Relaxed structures: Mn2Co3Si

In Mn2Co3Si, a fraction x of the Si atoms was replaced by Ge. Every composition used one cell of 12 atoms with 2 of these sites, and the atoms and the lattice relaxed.

Mn2Co3Si (Cmmm), spin-polarized, relaxed in r2SCAN (VASP):
{"group": "Cmmm", "cell": {"a": 3.974, "b": 11.98, "c": 5.628}, "sites": [["Co", "4l", 0, 0.5, 0.255], ["Co", "8n", 0, 0.1701, 0.2622], ["Mn", "2a", 0, 0, 0], ["Mn", "2d", 0, 0, 0.5], ["Mn", "4i", 0, 0.3335, 0], ["Si", "4j", 0, 0.3385, 0.5]]}

Mn4Co6SiGe (Amm2), spin-polarized, relaxed in PBEsol (VASP):
{"group": "Amm2", "cell": {"a": 5.584, "b": 3.975, "c": 12.005}, "sites": [["Co", "4c", 0.2483, 0, 0.5023], ["Co", "4c", 0.2548, 0, 0.8297], ["Co", "4c", 0.2573, 0, 0.1679], ["Ge", "2b", 0.5, 0, 0.34], ["Mn", "2a", 0, 0, 0.3334], ["Mn", "2a", 0, 0, 0.6668], ["Mn", "2a", 0, 0, 0], ["Mn", "2b", 0.5, 0, 0.0007], ["Si", "2b", 0.5, 0, 0.6595]]}

Mn2Co3Ge (Cmmm), spin-polarized, relaxed in PBEsol (VASP):
{"group": "Cmmm", "cell": {"a": 3.999, "b": 12.082, "c": 5.612}, "sites": [["Co", "4l", 0, 0.5, 0.2442], ["Co", "8n", 0, 0.1683, 0.2522], ["Ge", "4j", 0, 0.3411, 0.5], ["Mn", "2a", 0, 0, 0], ["Mn", "2d", 0, 0, 0.5], ["Mn", "4i", 0, 0.3331, 0]]}
